Relaxed structures: Hf3VN4

The amount of Nb in Hf3VN4 was varied, by putting it in place of one Hf atom (site 1 of 3) in cells of 48 and 16 atoms. In each cell the atoms and the lattice relaxed.

Hf3VN4 (R-3m), relaxed in r2SCAN+D3(BJ):
{"group": "R-3m", "cell": {"a": 3.154, "c": 60.252}, "sites": [["Hf", "6c", 0, 0, 0.0576], ["Hf", "6c", 0, 0, 0.1884], ["Hf", "6c", 0, 0, 0.4345], ["N", "3a", 0, 0, 0], ["N", "3b", 0, 0, 0.5], ["N", "6c", 0, 0, 0.1232], ["N", "6c", 0, 0, 0.2544], ["N", "6c", 0, 0, 0.3705], ["V", "6c", 0, 0, 0.3181]]}

Hf3VN4 (R-3m), relaxed in HSE03:
{"group": "R-3m", "cell": {"a": 3.163, "c": 60.293}, "sites": [["Hf", "6c", 0, 0, 0.0573], ["Hf", "6c", 0, 0, 0.1885], ["Hf", "6c", 0, 0, 0.4343], ["N", "3a", 0, 0, 0], ["N", "3b", 0, 0, 0.5], ["N", "6c", 0, 0, 0.1231], ["N", "6c", 0, 0, 0.2547], ["N", "6c", 0, 0, 0.3702], ["V", "6c", 0, 0, 0.3189]]}

Nb substituting for Hf (site 1 of 3) in Hf3VN4 (R-3m), 5.56% Nb, relaxed in r2SCAN:
48
Lattice="-4.7418 -2.7377 -0.0006 0.0003 -5.4758 -0.0003 1.5824 0.9136 20.1539" pbc="T T T"
N -3.15 -5.483 0.003
N -1.582 -2.725 0.003
N -0.01 -0.006 -0.001
V -1.58 -4.546 0.922
V -3.176 -1.834 0.922
V 0.015 -1.833 0.922
N 0 -3.653 2.261
N -3.163 -3.649 2.261
N -1.578 -0.911 2.264
Hf -3.159 -5.476 3.5
Hf -1.58 -2.736 3.5
Hf 0.001 0 3.48
N -1.584 -4.561 4.783
N -3.156 -1.822 4.782
N 0 -1.829 4.783
Hf 0.002 -3.682 6.118
Hf -3.187 -3.633 6.118
Hf -1.555 -0.898 6.118
N -3.16 -5.475 7.462
N -1.58 -2.738 7.463
N 0.001 0 7.476
Hf -1.549 -4.58 8.798
Hf -3.191 -1.843 8.799
Hf 0.001 -1.789 8.798
N -3.093 -3.689 10.06
N 0.001 -3.572 10.06
N -1.647 -0.951 10.06
Nb 0.001 0.001 11.28
Hf -3.16 -5.475 11.41
Hf -1.579 -2.737 11.41
N -1.601 -4.55 12.708
N 0.001 -1.85 12.708
N -3.138 -1.812 12.708
Hf 0.002 -3.696 14.03
Hf -3.2 -3.626 14.03
Hf -1.539 -0.889 14.03
N -3.16 -5.475 15.347
N -1.579 -2.737 15.347
N 0.001 0.001 15.386
Hf -1.563 -4.572 16.655
Hf -3.177 -1.834 16.656
Hf 0.001 -1.806 16.655
N -3.156 -3.652 17.899
N 0.001 -3.645 17.899
N -1.582 -0.913 17.899
V -3.161 -5.472 19.219
V -1.578 -2.739 19.219
V 0.001 0 19.236

Nb substituting for Hf (site 1 of 3) in Hf3VN4 (R-3m), 5.56% Nb, relaxed in PBEsol:
48
Lattice="-4.7035 -2.7156 -0.0014 0.0002 -5.4314 -0.0007 1.5723 0.9078 20.0513" pbc="T T T"
N -3.124 -5.439 -0.002
N -1.568 -2.702 -0.001
V -1.567 -4.501 0.958
V -3.159 -1.824 0.959
V 0.023 -1.823 0.959
N -3.136 -3.62 2.2
N 0.001 -3.621 2.201
N -1.565 -0.904 2.204
Hf -3.133 -5.431 3.472
Hf -1.566 -2.714 3.473
Hf 0.002 0.001 3.465
N -1.568 -4.525 4.753
N -3.132 -1.808 4.753
N 0.001 -1.811 4.754
Hf -3.145 -3.613 6.079
Hf 0.002 -3.634 6.08
Hf -1.556 -0.898 6.079
N -3.134 -5.43 7.419
N -1.566 -2.715 7.42
N 0.002 0.001 7.43
Hf -1.551 -4.534 8.739
Hf -3.148 -1.818 8.741
Hf 0.002 -1.792 8.74
N -3.095 -3.642 10.018
N 0.002 -3.575 10.019
N -1.604 -0.926 10.018
Hf -3.133 -5.43 11.346
Hf -1.565 -2.714 11.347
Nb 0.002 0.001 11.271
N -1.579 -4.516 12.644
N -3.12 -1.801 12.644
N 0.003 -1.825 12.645
Hf -3.156 -3.606 13.963
Hf 0.003 -3.646 13.964
Hf -1.541 -0.89 13.964
N -3.133 -5.43 15.279
N -1.565 -2.714 15.279
N 0.003 0.002 15.294
Hf -1.552 -4.532 16.575
Hf -3.146 -1.816 16.576
Hf 0.003 -1.794 16.576
N -3.132 -3.619 17.848
N 0.004 -3.619 17.849
N -1.564 -0.903 17.849
V -3.131 -5.427 19.069
V -1.562 -2.714 19.07
V 0.004 0.002 19.127
N 1.561 0.901 20.048

Nb substituting for Hf (site 1 of 3) in Hf3VN4 (R-3m), 5.56% Nb, relaxed in r2SCAN+D3(BJ):
48
Lattice="-4.7247 -2.7278 -0.0005 0.0002 -5.456 -0.0003 1.5765 0.9102 20.0771" pbc="T T T"
N -3.143 -5.461 0.002
N -1.576 -2.72 0.002
V -1.574 -4.536 0.923
V -3.159 -1.824 0.923
V 0.01 -1.823 0.923
N -3.151 -3.636 2.241
N 0 -3.639 2.242
N -1.572 -0.908 2.243
Hf -3.148 -5.456 3.481
Hf -1.575 -2.727 3.481
Hf 0.001 0.001 3.466
N -1.578 -4.544 4.761
N -3.145 -1.816 4.761
N 0 -1.822 4.762
Hf 0.002 -3.664 6.091
Hf -3.172 -3.623 6.09
Hf -1.552 -0.896 6.091
N -3.149 -5.455 7.433
N -1.574 -2.728 7.433
N 0.001 0 7.442
Hf -1.545 -4.563 8.761
Hf -3.178 -1.835 8.762
Hf 0.001 -1.785 8.761
N -3.085 -3.674 10.023
N 0.001 -3.563 10.023
N -1.638 -0.946 10.022
Nb 0.001 0 11.246
Hf -3.149 -5.455 11.366
Hf -1.574 -2.727 11.367
N -1.595 -4.533 12.662
N -3.128 -1.806 12.662
N 0.001 -1.843 12.662
Hf 0.001 -3.679 13.98
Hf -3.186 -3.615 13.98
Hf -1.537 -0.887 13.98
N -3.148 -5.455 15.293
N -1.574 -2.727 15.293
N 0.001 0.001 15.328
Hf -1.558 -4.555 16.596
Hf -3.164 -1.827 16.597
Hf 0.001 -1.8 16.596
N -3.145 -3.639 17.841
N 0.001 -3.632 17.841
N -1.577 -0.91 17.841
V -3.15 -5.453 19.144
V -1.572 -2.73 19.144
V 0.001 0.001 19.16
N 1.571 0.907 20.075

Nb substituting for Hf (site 1 of 3) in Hf3VN4 (R-3m), 5.56% Nb, relaxed in HSE06 (doubtful: the cells may differ in a second way, such as a distortion that only some of them made, so their differences needn't come from the stated change):
48
Lattice="-4.7104 -2.7195 -0.0063 0.0276 -5.4868 -0.0031 1.5901 0.918 20.0778" pbc="T T T"
N -3.121 -5.47 -0.002
N -1.56 -2.735 0.001
V -1.483 -4.525 0.88
V -3.072 -1.774 0.879
V 0.078 -1.789 0.883
N 0.016 -3.663 2.232
N -3.136 -3.641 2.229
N -1.57 -0.907 2.229
Hf -3.122 -5.471 3.473
Hf -1.562 -2.735 3.476
Hf 0.001 0.001 3.452
N -1.553 -4.566 4.745
N -3.136 -1.811 4.745
N 0.008 -1.829 4.748
Hf 0.022 -3.692 6.082
Hf -3.159 -3.621 6.079
Hf -1.534 -0.885 6.082
N -3.117 -5.468 7.423
N -1.556 -2.732 7.426
N 0.005 0.003 7.452
Hf -1.516 -4.577 8.761
Hf -3.164 -1.827 8.768
Hf 0.016 -1.792 8.764
N -3.053 -3.681 10.018
N 0.024 -3.571 10.021
N -1.624 -0.938 10.017
Nb 0.016 0.009 11.224
Hf -3.107 -5.47 11.369
Hf -1.553 -2.723 11.372
N -1.557 -4.542 12.656
N -3.106 -1.793 12.658
N 0.026 -1.845 12.659
Hf 0.036 -3.703 13.985
Hf -3.161 -3.604 13.981
Hf -1.507 -0.87 13.98
N -3.102 -5.459 15.294
N -1.541 -2.724 15.297
N 0.02 0.011 15.344
Hf -1.511 -4.566 16.594
Hf -3.142 -1.814 16.598
Hf 0.028 -1.793 16.598
N -3.104 -3.634 17.846
N 0.039 -3.638 17.849
N -1.549 -0.895 17.848
V -3.17 -5.498 19.175
V -1.609 -2.764 19.178
V -0.052 -0.03 19.194
N 1.589 0.917 20.073
